Crystal record: BaCa3Zr2Ti2O12 (R3m)

This crystal was built from BaSr3Zr2Ti2O12 (R3m) by replacing Sr by Ca.

VASP relaxed the cell in r2SCAN, with PBE PAW potentials (O, Ca_sv, Ti_sv, Zr_sv, Ba_sv_GW), a 520 eV cutoff, Gaussian smearing of 0.02 eV. That geometry also served for the hybrid HSE06 (VASP). A copy was also relaxed with PBEsol (VASP).

Computing times, on virtual CPUs of a shared Intel Xeon server
Method | k-points | One run
r2SCAN (VASP) | 5×5×5 | not given
r2SCAN (GPAW) | 5×5×5 | 74 min on 8 CPUs
PBEsol (VASP) | 5×5×5 | not given
LAK (VASP) | 5×5×5 | not given
HSE06 (VASP) | 3×3×3 | not given
One run is the wall time to compute the 20-atom cell from scratch, at fixed geometry with those k-points, plus any analysis of its bands, orbitals and charges, which differs between methods.

A machine-learned potential finds that this structure, once disturbed, distorts and gains at least 54 meV per atom.

The crystal is trigonal, R3m (No. 160, hexagonal axes), with a = 5.662 Å, c = 28.360 Å. Its sites are O 9b (0.1664, 0.3327, 0.3277), 9b (0.1643, 0.3286, 0.0843), 9b (0.0055, 0.5027, 0.2486), 9b (0.3519, 0.1760, 0.1694); Ti 3a (0, 0, 0.8812), 3a (0, 0, 0.6280); Ca 3a (0, 0, 0.7709), 3a (0, 0, 0.5174), 3a (0, 0, 0.2598); Zr 3a (0, 0, 0.3785), 3a (0, 0, 0.1311); Ba 3a (0, 0, 0.0019).

Band gap (eV): r2SCAN gives 3.05, HSE06 gives 4.14, PBEsol gives 2.62
Formation energy (eV/atom): r2SCAN gives −3.468, PBEsol gives −3.258
Volume per atom (Å³): r2SCAN gives 13.12, PBEsol gives 12.97
Harmonic-mean electron mass (m_e): r2SCAN gives 1.113, PBEsol gives 1.052

In r2SCAN the gap is direct; the valence edge is mainly O p; the conduction edge is mainly Ti d.

At 0 K, the machine-learned potential SevenNet-l3i5 finds it unstable, with imaginary vibration at the zone centre (down to 191i cm⁻¹).